Eu3Rh8C6 (Fmmm)

The starting structure is that of Eu3Rh8B6 (Fmmm), with B replaced by C.

VASP relaxed the atoms and the lattice in PBE+U, with PBE PAW potentials (C, Rh_pv, Eu), a 520 eV cutoff, Gaussian smearing of 0.1 eV, U = 6 eV on Eu f and 6×6×6 k-points along the computed cell's own vectors. The spins are collinear and spin–orbit coupling is left out, so no moment has an orbital part. An atom's moment is the part within a sphere round it, so the atoms' moments needn't add up to the cell's. In a test, a search of spin orders like the one below ended with antiparallel spins for three in four known antiferromagnets, and with parallel ones for seven in eight ferromagnets.

Computing times, on virtual CPUs of a shared Intel Xeon server
Method | k-points | Work | Runs | Total CPU time
PBE+U (VASP) | 6×6×6 | 1 cell of 17 atoms, relaxed | 6 | 27 h
A total includes any relaxation, mostly from another method's geometry, and further runs for band edges, spin states, other properties or references, whose cells and meshes can differ.

The PBE+U formation energy is against the pure elements, each relaxed by the same method, and has no fitted corrections. In a test on known compounds, such values lay typically 0.05 eV per atom from measured enthalpies, and over 0.18 in one case of ten.

Property | Method and value
Net spin moment of the 17-atom cell | PBE+U gives 21.07 μB
Formation energy | PBE+U gives 0.093 eV/atom
Volume | PBE+U gives 13.65 Å³ per atom

In PBE+U the state given has parallel spins, and no gap or one of under 0.1 eV. Its spins started with sizes of 7 μB on Eu. The crystal was first relaxed from a start with parallel spins, and two other patterns of signs were then tried at that geometry. The first state is the one given. The nearest other had antiparallel spins that don't cancel, with a net moment of 7.02 μB for this cell, and lay 11 meV per atom of Eu above it. An order that wasn't tried may lie lower. The relaxation kept the symmetry of the atoms and their starting spins. Any distortions of under 0.02 Å were then averaged out.

As the formation energy is positive, the crystal is unstable against its elements in this method.

The crystal is orthorhombic (Fmmm). Its 17-atom cell in POSCAR format:
Eu3Rh8C6
1.0
5.4357 0 0
-2.7179 -5.1124 0
-2.7179 0 -8.3519
C Rh Eu
6 8 3
Direct
0.1517 0.3034 0
0.3331 0.3274 0.3387
0.0056 0.6726 0.3387
0.9944 0.3274 0.6613
0.6669 0.6726 0.6613
0.8483 0.6966 0
0.0806 0.5 0.1613
0.9194 0.5 0.8387
0.25 0.5 0.5
0.8959 0 0.7919
0.1041 0 0.2081
0.5806 0.5 0.1613
0.4194 0.5 0.8387
0.75 0.5 0.5
0.6904 0 0.3808
0.5 0 0
0.3096 0 0.6192

Spin moments in μB, in the same order of atoms:
PBE+U: −0.02 −0.01 −0.01 −0.01 −0.01 −0.02 −0.03 −0.03 0.00 −0.04 −0.04 −0.03 −0.03 0.00 6.74 6.75 6.74